Relaxed structures: TiO2

Films of TiO2 with (100) faces were cut to different thicknesses. Each has the bulk's composition, and bare surfaces. The in-plane lattice was held at the bulk's, and all atoms relaxed.

The (100) surface of TiO2 (P42/mnm), 7.0 Å film, relaxed in PBE (VASP):
9
Lattice="4.6467 0 0 0 2.9676 0 0 0 19.4587" pbc="T T F"
O 4.06 0 6.462
Ti 4.557 1.484 7.459
O 1.088 0 8.253
O 3.302 1.484 8.855
Ti 2.323 0 9.729
O 1.344 1.484 10.603
O 3.558 0 11.206
Ti 0.09 1.484 12
O 0.587 0 12.997

The (100) surface of TiO2 (P42/mnm), 9.3 Å film, relaxed in PBE (VASP):
12
Lattice="4.6467 0 0 0 2.9676 0 0 0 21.7821" pbc="T T F"
O 3.974 0 6.433
Ti 4.456 1.484 7.426
O 1.02 0 8.226
O 3.256 1.484 8.818
Ti 2.166 0 9.682
O 1.392 1.484 10.593
O 3.715 0 11.189
Ti 4.489 1.484 12.1
O 0.933 0 12.964
O 3.343 1.484 13.556
Ti 2.132 0 14.356
O 1.65 1.484 15.349

The (100) surface of TiO2 (P42/mnm), 11.6 Å film, relaxed in PBE (VASP):
15
Lattice="4.6467 0 0 0 2.9676 0 0 0 24.1054" pbc="T T F"
O 4.067 0 6.443
Ti 4.545 1.484 7.441
O 1.096 0 8.246
O 3.314 1.484 8.821
Ti 2.274 0 9.703
O 1.431 1.484 10.604
O 3.749 0 11.154
Ti 0 1.484 12.053
O 0.898 0 12.952
O 3.216 1.484 13.502
Ti 2.372 0 14.403
O 1.332 1.484 15.285
O 3.551 0 15.859
Ti 0.101 1.484 16.664
O 0.58 0 17.662

The (100) surface of TiO2 (P42/mnm), 13.9 Å film, relaxed in PBE (VASP):
18
Lattice="4.6467 0 0 0 2.9676 0 0 0 26.4287" pbc="T T F"
O 3.999 0 6.42
Ti 4.477 1.484 7.415
O 1.035 0 8.22
O 3.266 1.484 8.799
Ti 2.191 0 9.673
O 1.406 1.484 10.586
O 3.74 0 11.15
Ti 4.529 1.484 12.07
O 0.913 0 12.952
O 3.237 1.484 13.477
Ti 2.205 0 14.359
O 1.417 1.484 15.278
O 3.73 0 15.843
Ti 4.515 1.484 16.755
O 0.943 0 17.629
O 3.359 1.484 18.208
Ti 2.153 0 19.014
O 1.675 1.484 20.009
